Relaxed structures: MnHg2S3

In MnHg2S3, one Hg atom in 8 was replaced by Tl or Bi. All runs used one cell of 24 atoms, in which the atoms and the lattice relaxed.

Tl substituting for Hg in MnHg2S3 (I-4m2), 1 in 8, spin-polarized, relaxed in PBEsol:
24
Lattice="-0.0008 -0.0019 8.0889 8.0752 0.0057 -0.0011 2.0249 8.6807 -2.0247" pbc="T T T"
Hg 4.023 2.748 0.018
Hg 8.089 2.784 0.016
S 2.027 4.332 0.004
Mn 4.023 8.671 0.009
S 6.045 4.28 0.104
Mn 6.079 0.017 2.032
S 4.026 1.17 2.022
S 8.087 1.226 2.032
Hg 2.027 5.879 2.02
Hg 6.066 5.957 2.019
S 4.025 7.467 2.029
S 8.098 7.473 2.024
S 6.035 4.288 3.937
Hg 4.022 2.744 4.027
Hg 8.089 2.814 4.023
S 2.036 4.339 4.038
Mn 1.995 0.027 6.056
Mn 6.079 0.039 6.053
S 4.033 1.215 6.066
S 8.077 1.273 6.052
Hg 2.026 5.85 6.068
Tl 6.068 5.873 6.066
S 3.959 7.527 6.058
S 8.172 7.542 6.054

Bi substituting for Hg in MnHg2S3 (I-4m2), 1 in 8, spin-polarized, relaxed in PBEsol:
24
Lattice="0.0031 -0.0117 8.0822 8.0879 0.0191 0.0027 2.0414 8.7582 -2.0325" pbc="T T T"
Hg 3.996 2.763 -0.001
Hg 8.133 2.784 0.006
S 2.029 4.361 0.038
S 6.057 4.318 0.073
Mn 1.997 0.033 2.034
Mn 6.1 0.027 2.046
S 4.052 1.17 1.997
Hg 2.054 5.976 2.008
Hg 6.08 6.001 2.023
S 8.114 7.548 2.005
S 4.052 7.56 1.999
S 8.084 1.273 2.056
Hg 3.984 2.699 4.042
Hg 8.119 2.882 4.043
S 6.008 4.343 3.993
S 2.059 4.368 3.982
Mn 2.004 0.022 6.033
Mn 6.112 0.027 6.03
S 8.097 1.274 6.029
S 3.908 7.618 6.037
S 8.303 7.648 6.045
S 4.056 1.165 6.079
Hg 2.051 5.778 6.059
Bi 6.103 6.037 6.081
